Ti2TaMoSe8 (Pmm2)

The starting structure is that of MoSe2 (P6_3/mmc), with 1/2 of the Mo replaced by Ti and 1/4 of the Mo replaced by Ta in one ordered arrangement.

How was it computed?
VASP relaxed the cell in rev-vdW-DF2, with PBE PAW potentials (Ti_sv, Se, Mo_sv, Ta_pv), a 450 eV cutoff, Gaussian smearing of 0.1 eV. That geometry also served for r2SCAN+rVV10 (VASP) and PBEsol (GPAW).

Computing times, on virtual CPUs of a shared server
Method | k-points | One run
rev-vdW-DF2 (VASP) | 10×3×6 | not given
PBEsol (GPAW) | 10×3×6 | 3.2 min on 6 CPUs
r2SCAN+rVV10 (VASP) | 10×3×6 | not given
One run is the wall time to compute the 12-atom cell from scratch, at fixed geometry with those k-points, plus any analysis of its bands, orbitals and charges, which differs between methods.

The density of states is a broadened average over interpolated bands, and can be 20% or more from the value at the Fermi level itself.

Where are the atoms?
data_Ti2TaMoSe8
_symmetry_space_group_name_H-M 'Pmm2'
_symmetry_Int_Tables_number 25
_cell_length_a 3.426
_cell_length_b 12.711
_cell_length_c 5.941
_cell_angle_alpha 90
_cell_angle_beta 90
_cell_angle_gamma 90
loop_
_atom_site_label
_atom_site_fract_x
_atom_site_fract_y
_atom_site_fract_z
Ti1 0 0 0.3338
Ti2 0.5 0 0.834
Se1 0 0.3686 0.3362
Se2 0.5 0.128 0.1668
Se3 0.5 0.3708 0.8293
Se4 0 0.1279 0.6669
Mo1 0 0.5 0.6649
Ta1 0.5 0.5 0.1688

What does the calculation predict?
Property | Method and value
Formation energy (eV/atom) | rev-vdW-DF2 gives −0.876
Volume per atom (Å³) | rev-vdW-DF2 gives 21.56
Density of states within 0.4 eV of E_F (states/eV per atom) | rev-vdW-DF2 gives 0.53, r2SCAN+rVV10 gives 0.45, PBEsol gives 0.48

It has no band gap in rev-vdW-DF2, and the states at the Fermi level are mainly Ti d, Mo d and Se p. The tight-binding model GFN1-xTB has no result, as it relaxes the parent to another structure.